Fe4VC2P (I4/mcm)

The starting structure is that of MnFe4B2P (I4/mcm), with Mn replaced by V, and B replaced by C.

Method
VASP relaxed the atoms and the lattice in PBE, with PBE PAW potentials (C, P, V_pv, Fe_pv), a 520 eV cutoff, Gaussian smearing of 0.1 eV and 7×7×7 k-points along the computed cell's own vectors. The spins are collinear and spin–orbit coupling is left out, so no moment has an orbital part. An atom's moment is the part within a sphere round it, so the atoms' moments needn't add up to the cell's. In a test, such moments on V to Ni lay typically 0.2 to 0.4 μB from measured ordered moments. In a test, a search of spin orders like the one below ended with antiparallel spins for three in four known antiferromagnets, and with parallel ones for seven in eight ferromagnets.

Computing times, on virtual CPUs of a shared Intel Xeon server
Method | k-points | Work | Runs | Total CPU time
PBE (VASP) | 7×7×7 | 1 cell of 16 atoms, relaxed | 7 | 10 h
A total includes any relaxation, mostly from another method's geometry, and further runs for band edges, spin states, other properties or references, whose cells and meshes can differ.

The PBE formation energy is against the pure elements, each relaxed by the same method, and has no fitted corrections. In a test on known compounds, such values lay typically 0.05 eV per atom from measured enthalpies, and over 0.18 in one case of ten. It doesn't show whether the crystal is stable against other compounds.

Results
Property | Method and value
Net spin moment of the 16-atom cell | PBE gives 7.82 μB
Formation energy | PBE gives −0.025 eV/atom
Volume | PBE gives 9.44 Å³ per atom

In PBE the state given has parallel spins, and no gap or one of under 0.1 eV. Its spins started with sizes of 2.5 μB on V and 3 μB on Fe. The crystal was first relaxed from a start with parallel spins, and two other patterns of signs were then tried at that geometry. The first state is the one given. The nearest other had antiparallel spins that don't cancel, with a net moment of 6.37 μB for this cell, and lay 7 meV per atom of Fe above it. So small a difference leaves the true order open. The relaxation kept the symmetry of the atoms and their starting spins. Any distortions of under 0.02 Å were then averaged out.

Structure
The crystal is tetragonal (I4/mcm). Its 16-atom cell in fractional coordinates:
a, b, c = 6.25, 6.25, 6.25 Å; α, β, γ = 126.93°, 126.93°, 78.36°
C 0.8541 0.3541 0.2082
C 0.1459 0.6459 0.7918
C 0.3541 0.1459 0.5
C 0.6459 0.8541 0.5
P 0.25 0.25 0
P 0.75 0.75 0
V 0.5 0.5 0
V 0 0 0
Fe 0.5212 0.0212 0.8092
Fe 0.212 0.712 0.1908
Fe 0.0212 0.212 0.5
Fe 0.712 0.5212 0.5
Fe 0.4788 0.9788 0.1908
Fe 0.788 0.288 0.8092
Fe 0.9788 0.788 0.5
Fe 0.288 0.4788 0.5

Spin moments in μB, in the same order of atoms:
PBE: −0.03 −0.03 −0.03 −0.03 −0.01 −0.01 −0.06 −0.06 1.03 1.03 1.03 1.03 1.03 1.03 1.03 1.03